Crystal record: Sc2Bi2Te3 (R-3m)

Sc2Bi2Te3 was derived from Sc2Bi2Se3 (R-3m; itself made from Bi4Te3 by substitution) by replacing Se by Te.

Method
VASP relaxed the cell in PBE+D3(BJ), with PBE PAW potentials (Sc_sv, Te, Bi_d), a 450 eV cutoff, Gaussian smearing of 0.1 eV.

Computing times, on virtual CPUs of a shared server
Method | k-points | One run
PBE+D3(BJ) (VASP) | 11×11×11 | 3.3 min on 12 CPUs
One run is the wall time to compute the 7-atom cell from scratch, at fixed geometry with those k-points, plus any analysis of its bands, orbitals and charges, which differs between methods.

A machine-learned potential finds that this structure, once disturbed, distorts and gains at least 170 meV per atom. The density of states is a broadened average over interpolated bands, and can be 20% or more from the value at the Fermi level itself.

Structure
The crystal is trigonal (R-3m). Its primitive cell in JSON:
{"lattice_angstrom": [[-1.9375, 3.3558, 0.0], [1.9375, 3.3558, 0.0], [-1.9375, -1.1186, -15.793]], "species": ["Sc", "Sc", "Te", "Te", "Te", "Bi", "Bi"], "fractional": [[0.139, 0.7219, 0.5829], [0.861, 0.2781, 0.4171], [0.0, 0.0, 0.0], [0.5649, 0.8703, 0.3054], [0.4351, 0.1297, 0.6946], [0.2869, 0.4262, 0.1393], [0.7131, 0.5738, 0.8607]]}

Properties
Property | PBE+D3(BJ)
Formation energy (eV/atom) | −0.264
Volume per atom (Å³) | 29.34
Density of states at E_F (states/eV per atom) | 1.05

It has no band gap in PBE+D3(BJ), and the states at the Fermi level are mainly Sc d. Local-orbital rev-vdW-DF2 in the program CP2K disagrees on the volume per atom, giving 31.92 Å³.